Monoclinic Cd2Si2Sb3P from first principles

This crystal was derived from ZnGeP2 (I-42d) by replacing 75% of the P by Sb in an ordered pattern, then replacing Zn by Cd, then replacing Ge by Si.

How was it computed?
PBEsol: plane-wave DFT (our DFT code), gave the structure
HSE06: hybrid DFT (our DFT code), at the PBEsol geometry
PET-MAD-S 1.6: machine-learned potential, relaxed for itself

Computing times, on virtual CPUs of a shared AMD EPYC server
Method | k-points | One run
PBEsol (our DFT code) | 8×8×8 | 3.9 min on 1 CPU
r2SCAN (VASP) | 8×8×8 | not given
HISS (our DFT code) | 5×5×5 | 1.8 min on 4 CPUs
HSE06 (our DFT code) | 8×8×8 | 85 s on 16 CPUs
PET-MAD-S 1.6 | n/a | under 1 s on 1 CPU
One run is the wall time to compute the 8-atom cell from scratch, at fixed geometry with those k-points, plus any analysis of its bands, orbitals and charges, which differs between methods.

Spin-orbit coupling is left out of the properties listed below, though the crystal holds Sb. The formation energy's elemental references include orthorhombic P.

Where are the atoms?
{"space_group": "C2 (No. 5)", "abc_angstrom": [12.952, 6.18, 6.083], "angles": [90, 116.45, 90], "sites": [["Sb", "4c", 0.2497, 0.1309, 0.726], ["Sb", "2a", 0, 0.1605, 0], ["P", "2b", 0, 0.587, 0.5], ["Cd", "4c", 0.3849, 0.3525, 0.156], ["Si", "4c", 0.1182, 0.3928, 0.3865]]}

What does the calculation predict?
Property | PBEsol | HSE06 | PET-MAD-S 1.6
Band gap (eV) | 0.41 | 1.12 | n/a
Formation energy (eV/atom) | 0.034 | n/a | −0.042
Volume per atom (Å³) | 27.25 | n/a | 27.72
Bulk modulus (GPa) | n/a | n/a | 54
Harmonic-mean electron mass (m_e) | 0.056 | 0.120 | n/a
Harmonic-mean hole mass (m_e) | 0.09 | 0.15 | n/a

In PBEsol the gap is direct; the valence edge is mainly Sb p and P p; the conduction edge is mainly Cd s, Sb s and Si s.

What is known of its stability?
At 0 K, PET-MAD-S 1.6 finds no imaginary vibration in a supercell of 64 atoms. In PBEsol it is unstable against its elements.